Crystal record: Hf9Mo4Fe (P63/mmc)

The starting structure is Materials Project mp-1193558.

Method
VASP relaxed the atoms and the lattice in PBE, with PBE PAW potentials (Fe_pv, Mo_pv, Hf_pv), a 520 eV cutoff, Gaussian smearing of 0.1 eV and 4×4×3 k-points along the computed cell's own vectors. The spins are collinear and spin–orbit coupling is left out, so no moment has an orbital part. An atom's moment is the part within a sphere round it, so the atoms' moments needn't add up to the cell's.

Computing times, on virtual CPUs of a shared server
Method | k-points | Work | Runs | Total CPU time
PBE (VASP) | 4×4×3 | 1 cell of 28 atoms, relaxed | 3 | 4.9 h
A total includes any relaxation, mostly from another method's geometry, and further runs for band edges, spin states, other properties or references, whose cells and meshes can differ.

The PBE formation energy is against the pure elements, each relaxed by the same method, and has no fitted corrections. In a test on known compounds, such values lay typically 0.05 eV per atom from measured enthalpies, and over 0.18 in one case of ten. It doesn't show whether the crystal is stable against other compounds.

Structure
The crystal is hexagonal (P63/mmc). Its 28-atom cell in extended XYZ format, in Å:
28
Lattice="8.6706 0 0 -4.3353 7.5089 0 0 0 8.4184" pbc="T T T"
Fe 0 5.006 2.105
Fe 4.335 2.503 6.314
Mo 7.22 0.837 2.105
Mo 4.335 5.834 2.105
Mo 1.45 0.837 2.105
Mo -2.885 6.672 6.314
Mo 0 1.675 6.314
Mo 2.885 6.672 6.314
Mo 0 0 4.209
Mo 0 0 0
Hf -1.705 5.99 3.715
Hf 0 3.037 3.715
Hf 1.705 5.99 3.715
Hf 6.04 1.518 4.703
Hf 4.335 4.472 4.703
Hf 2.63 1.518 4.703
Hf 6.04 1.518 7.924
Hf 4.335 4.472 7.924
Hf 2.63 1.518 7.924
Hf -1.705 5.99 0.494
Hf 0 3.037 0.494
Hf 1.705 5.99 0.494
Hf 2.708 3.443 2.105
Hf 4.335 0.623 2.105
Hf 5.963 3.443 2.105
Hf 1.628 4.066 6.314
Hf 0 6.886 6.314
Hf -1.628 4.066 6.314

Spin moments in μB, in the same order of atoms:
PBE: 0.00 0.00 0.00 0.00 0.00 0.00 0.00 0.00 0.00 0.00 0.00 0.00 0.00 0.00 0.00 0.00 0.00 0.00 0.00 0.00 0.00 0.00 0.00 0.00 0.00 0.00 0.00 0.00

Results
Property | Method and value
Net spin moment of the 28-atom cell | PBE gives 0.00 μB
Formation energy | PBE gives −0.135 eV/atom
Volume | PBE gives 19.57 Å³ per atom

In PBE the state given has no atom with a moment of 0.1 μB or more, and no gap or one of under 0.1 eV. Its spins started with sizes of 3 μB on Fe. The crystal was first relaxed from a start with parallel spins, and one other pattern of signs was then tried at that geometry. That ended with much the same moments as the first. An order that wasn't tried may lie lower. The relaxation kept the symmetry of the atoms and their starting spins. Any distortions of under 0.02 Å were then averaged out.